Computed properties of HfZr2TiSe8 (C2/m)

HfZr2TiSe8 was built from Hf3TiSe8 (R-3m) by replacing 66.7% of the Hf by Zr in an ordered pattern.

How was it computed?
The geometry is from HSE06+D3 (VASP, 450 eV cutoff) under symmetry constraints. Single-point runs followed with BEEF-vdW (VASP). Values from r2SCAN+D3(BJ) (VASP) and rev-vdW-DF2 (VASP) follow a separate relaxation.

Computing times, on virtual CPUs of a shared AMD EPYC server
Method | k-points | One run
HSE06+D3 (VASP) | 2×2×2 | 5.5 min on 12 CPUs
rev-vdW-DF2 (VASP) | 6×6×6 | 3.3 min on 12 CPUs
r2SCAN+D3(BJ) (VASP) | 6×6×6 | 4.1 min on 12 CPUs
BEEF-vdW (VASP) | 6×6×6 | 6.6 min on 4 CPUs
One run is the wall time to compute the 12-atom cell from scratch, at fixed geometry with those k-points, plus any analysis of its bands, orbitals and charges, which differs between methods. Semilocal runs correct the energies, forces and stresses of HSE06+D3 (VASP) for a coarse k-mesh, and a single run's time leaves them out.

HSE06+D3 (VASP): In tests on layered crystals, this functional mostly had a layer's own lattice within 1%, but put the layers 2 to 3% too far apart. BEEF-vdW is a GGA with nonlocal correlation for dispersion forces, fitted with surface chemistry in mind. BEEF-vdW typically makes a semiconductor's gap 0.9 eV too narrow. The HSE06+D3 k-mesh is coarse, which can put its gap about 0.05 eV off. The density of states is a broadened average over interpolated bands, and can be 20% or more from the value at the Fermi level itself.

Where are the atoms?
data_HfZr2TiSe8
_symmetry_space_group_name_H-M 'C2/m'
_symmetry_Int_Tables_number 12
_cell_length_a 12.862
_cell_length_b 7.421
_cell_length_c 7.75
_cell_angle_alpha 90
_cell_angle_beta 123.35
_cell_angle_gamma 90
loop_
_atom_site_label
_atom_site_fract_x
_atom_site_fract_y
_atom_site_fract_z
Ti1 0 0.5 0.5
Se1 0.2461 0 0.7439
Se2 0.001 0.2576 0.2629
Se3 0.261 0 0.2621
Hf1 0 0 0.5
Zr1 0.25 0.25 0.5

What does the calculation predict?
Property | Method and value
Band gap (eV) | HSE06+D3 gives 0.66, r2SCAN+D3(BJ) gives 0.26, rev-vdW-DF2 gives 0.00, BEEF-vdW gives 0.07
Formation energy (eV/atom) | r2SCAN+D3(BJ) gives −1.484, rev-vdW-DF2 gives −1.283
Volume per atom (Å³) | HSE06+D3 gives 25.75, r2SCAN+D3(BJ) gives 25.20, rev-vdW-DF2 gives 24.97
Density of states within 0.4 eV of E_F (states/eV per atom) | rev-vdW-DF2 gives 0.20

In HSE06+D3 the valence edge is mainly Se p; the conduction edge is mainly Ti d and Zr d.